Relaxed structures: WN

Films of WN with (11-20) faces were cut to different thicknesses. Each has the bulk's composition, and bare surfaces. The in-plane lattice was held at the bulk's, and all atoms relaxed.

WN (P-6m2), relaxed in LDA (GPAW):
{"group": "P-6m2", "cell": {"a": 2.825, "c": 2.846}, "sites": [["N", "1e", "2/3", "1/3", 0], ["W", "1b", 0, 0, 0.5]]}

The (11-20) surface of WN (P-6m2), 4.3 Å film, relaxed in LDA (GPAW):
6
Lattice="2.8457 0 0 0 4.893 0 0 0 15.8374" pbc="T T F"
N 0 4.026 6.597
W 1.423 2.556 6.661
N 0 1.551 7.919
W 1.423 4.856 7.919
W 1.423 2.556 9.177
N 0 4.026 9.241

The (11-20) surface of WN (P-6m2), 5.7 Å film, relaxed in LDA (GPAW):
8
Lattice="2.8457 0 0 0 4.893 0 0 0 17.2561" pbc="T T F"
N 0 4.018 6.601
W 1.423 2.548 6.692
N 0 1.598 7.908
W 1.423 4.885 7.853
N 0 4.044 9.348
W 1.423 2.438 9.403
W 1.423 0.102 10.565
N 0 1.571 10.656

The (11-20) surface of WN (P-6m2), 7.1 Å film, relaxed in LDA (GPAW):
10
Lattice="2.8457 0 0 0 4.893 0 0 0 18.6748" pbc="T T F"
N 0 4.042 6.596
W 1.423 2.559 6.665
N 0 1.591 7.918
W 1.423 4.873 7.864
W 1.423 2.41 9.337
N 0 4.08 9.337
N 0 1.591 10.757
W 1.423 4.873 10.81
W 1.423 2.559 12.01
N 0 4.042 12.079

The (11-20) surface of WN (P-6m2), 8.5 Å film, relaxed in LDA (GPAW):
12
Lattice="2.8457 0 0 0 4.893 0 0 0 20.0936" pbc="T T F"
N 0 4.061 6.593
W 1.423 2.562 6.691
W 1.423 4.868 7.847
N 0 1.582 7.907
W 1.423 2.425 9.338
N 0 4.073 9.36
N 0 1.626 10.734
W 1.423 4.872 10.755
W 1.423 2.422 12.247
N 0 4.029 12.187
W 1.423 0.116 13.403
N 0 1.615 13.501
